Relaxed structures: Rb2SnBr6

The amount of Te in Rb2SnBr6 was varied, by putting it in place of one Br atom in cells of 36 and 9 atoms. In each cell the atoms and the lattice relaxed.

Te substituting for Br in Rb2SnBr6 (Fm-3m), 4.17% Te, spin-polarized, relaxed in PBE (GPAW):
{"group": "P4mm", "cell": {"a": 11.117, "c": 10.822}, "sites": [["Br", "1a", 0, 0, 0.2479], ["Br", "1a", 0, 0, 0.7589], ["Br", "1b", 0.5, 0.5, 0.237], ["Br", "2c", 0, 0.5, 0.257], ["Br", "2c", 0, 0.5, 0.7447], ["Br", "4e", 0, 0.2385, 0.0027], ["Br", "4e", 0, 0.2611, 0.5009], ["Br", "4f", 0.2393, 0.5, 0.5015], ["Br", "4f", 0.257, 0.5, 0.9989], ["Rb", "4d", 0.2414, 0.2414, 0.7539], ["Rb", "4d", 0.2533, 0.2533, 0.247], ["Sn", "1a", 0, 0, 0.0049], ["Sn", "1b", 0.5, 0.5, 0.9923], ["Sn", "2c", 0, 0.5, 0.5012], ["Te", "1b", 0.5, 0.5, 0.7336]]}

Te substituting for Br in Rb2SnBr6 (Fm-3m), 16.7% Te, spin-polarized, relaxed in PBE (GPAW):
9
Lattice="0 5.7376 5.0734 5.7376 0 5.0734 5.7376 5.7376 0" pbc="T T T"
Sn 5.738 5.738 0.025
Rb 2.869 2.869 2.489
Te 5.738 5.738 2.822
Br 5.738 2.731 5.029
Br 2.731 5.738 5.029
Br 8.744 5.738 5.029
Br 5.738 8.744 5.029
Br 5.738 5.738 7.571
Rb 8.606 8.606 7.562
